Relaxed structures: SnGeO4

In SnGeO4, every Sn atom was replaced by Ti or Hf. Each began in the structure of SnGeO4, and the atoms and the lattice relaxed within its symmetry.

TiGeO4 (Pmn21), relaxed in PBEsol (VASP):
{"group": "Pmn2_1", "cell": {"a": 2.91, "b": 9.044, "c": 4.516}, "sites": [["Ge", "2a", 0, 0.6203, 0.0025], ["O", "2a", 0, 0.284, 0.3104], ["O", "2a", 0, 0.4768, 0.6903], ["O", "2a", 0, 0.7708, 0.2963], ["O", "2a", 0, 0.9685, 0.6952], ["Ti", "2a", 0, 0.1304, 0.0053]]}

HfGeO4 (Pmn21), relaxed in PBEsol (VASP):
{"group": "Pmn2_1", "cell": {"a": 3.069, "b": 9.252, "c": 4.598}, "sites": [["Ge", "2a", 0, 0.6134, 0.0029], ["Hf", "2a", 0, 0.137, 0.999], ["O", "2a", 0, 0.2936, 0.3199], ["O", "2a", 0, 0.479, 0.695], ["O", "2a", 0, 0.7599, 0.2848], ["O", "2a", 0, 0.9666, 0.6983]]}

TiGeO4 (Pmn21), held on the lattice of SnGeO4, relaxed in PBEsol (VASP):
{"group": "Pmn2_1", "cell": {"a": 3.066, "b": 9.235, "c": 4.574}, "sites": [["Ge", "2a", 0, 0.6197, 0.0087], ["O", "2a", 0, 0.286, 0.3103], ["O", "2a", 0, 0.4764, 0.694], ["O", "2a", 0, 0.7697, 0.2932], ["O", "2a", 0, 0.9623, 0.6799], ["Ti", "2a", 0, 0.1343, 0.0138]]}
